Crystal record: Hf5Ti3C2N4 (P1)

Hf5Ti3C2N4 was derived from Hf4CN2 (C2/m) by rearranging the C and N atoms into a pattern of space group P1, then replacing 37.5% of the Hf by Ti in an ordered pattern.

The geometry is from r2SCAN (our DFT code, 500 eV cutoff). Single-point runs followed with the hybrid HSE06 (our DFT code) and the hybrid HISS (our DFT code). Values from the machine-learned potential PET-OMAD-S follow a separate relaxation.

Computing times, on virtual CPUs of a shared AMD EPYC server
Method | k-points | One run
r2SCAN (our DFT code) | 7×7×6 | 3.9 min on 4 CPUs
r2SCAN (VASP) | 7×7×6 | not given
HISS (our DFT code) | 7×7×6 | 5.4 min on 12 CPUs
HSE06 (our DFT code) | 7×7×6 | 3.6 min on 12 CPUs
PET-OMAD-S | n/a | under 1 s on 1 CPU
One run is the wall time to compute the 14-atom cell from scratch, at fixed geometry with those k-points, plus any analysis of its bands, orbitals and charges, which differs between methods.

The formation energy's elemental references include diamond-cubic C. HSE06 tends to make a metal's bands too wide and its moments too large, so a GGA is often nearer to measurement. HISS tends to make a metal's bands too wide and its moments too large, so a GGA is often nearer to measurement. HISS is a doubly range-separated hybrid on PBE, with exact exchange only at middle range. The density of states is a broadened average over interpolated bands, and can be 20% or more from the value at the Fermi level itself.

Property | Method and value
Formation energy (eV/atom) | r2SCAN gives −1.393, PET-OMAD-S gives −1.394
Volume per atom (Å³) | r2SCAN gives 12.63, PET-OMAD-S gives 12.37
Bulk modulus (GPa) | PET-OMAD-S gives 200
Density of states within 0.4 eV of E_F (states/eV per atom) | r2SCAN gives 0.31, HSE06 gives 0.25, HISS gives 0.24

It has no band gap in r2SCAN, and the states at the Fermi level are mainly Hf d and Ti d. It has none in HISS or HSE06 either.

At 0 K, PET-OMAD-S finds no imaginary vibration at the zone centre.

The crystal is triclinic (P1). Its primitive cell in extended XYZ format, in Å:
14
Lattice="5.8163 1.5606 -0.0065 3.3873 -1.5789 4.834 2.4402 -3.1443 -4.838" pbc="T T T"
C 8.22 -1.588 -4.733
C 4.855 -3.124 -3.614
N 5.812 -1.59 0.014
N 8.196 -1.612 1.244
N 3.441 -1.574 -1.307
N 9.206 -3.148 -1.279
Ti 8.724 -1.592 -2.643
Ti 4.236 0.006 0.087
Ti 7.407 -3.191 -0.121
Hf 6.17 -1.571 2.191
Hf 5.473 -1.572 -2.191
Hf 3.01 -1.576 2.65
Hf 4.258 -3.139 0.127
Hf 7.372 -0.016 -0.178